Sn2GeSiTe8 (P-42m)

This crystal was built from Sn2GeSiO8 (Cmm2; itself made from SnO2 by substitution) by replacing O by Te.

How was it computed?
We optimised the atoms and lattice with plane-wave PBEsol in GPAW, keeping the symmetry.

Computing times, on virtual CPUs of a shared server
Method | k-points | One run
PBEsol (GPAW) | 6×6×4 | 2.6 min on 8 CPUs
SCAN (VASP) | 6×6×4 | not given
HSEsol (VASP) | 3×3×2 | not given
One run is the wall time to compute the 12-atom cell from scratch, at fixed geometry with those k-points, plus any analysis of its bands, orbitals and charges, which differs between methods.

An atom moved by 1.1 Å as the cell relaxed, so its bonds may not be those that it was built with. A machine-learned potential finds that this structure, once disturbed, distorts and gains at least 66 meV per atom. The density of states is a broadened average over interpolated bands, and can be 20% or more from the value at the Fermi level itself.

What does the calculation predict?
Method | Formation energy (eV/atom) | Volume per atom (Å³) | Density of states within 0.4 eV of E_F (states/eV per atom)
PBEsol | 0.058 | 31.17 | 0.61

It has no band gap in PBEsol, and the states at the Fermi level are mainly Te p. The machine-learned potential MACE-MPA-0 has no result, as its cell changes shape by over a third as it relaxes.

What is known of its stability?
In PBEsol it is unstable against its elements.

Where are the atoms?
The crystal is tetragonal (P-42m). Its primitive cell in POSCAR format:
Sn2GeSiTe8
1.0
-4.7614 -4.7614 0
-4.7614 4.7614 0
0 0 -8.2498
Te Si Ge Sn
8 1 1 2
Direct
0.7877 0.7877 0.8134
0.2123 0.2123 0.8134
0.7187 0.2813 0.9291
0.2813 0.7187 0.9291
0.7187 0.7187 0.3209
0.2813 0.2813 0.3209
0.7877 0.2123 0.4366
0.2123 0.7877 0.4366
0 0 0.625
0.5 0.5 0.125
0.5 0.5 0.625
0 0 0.125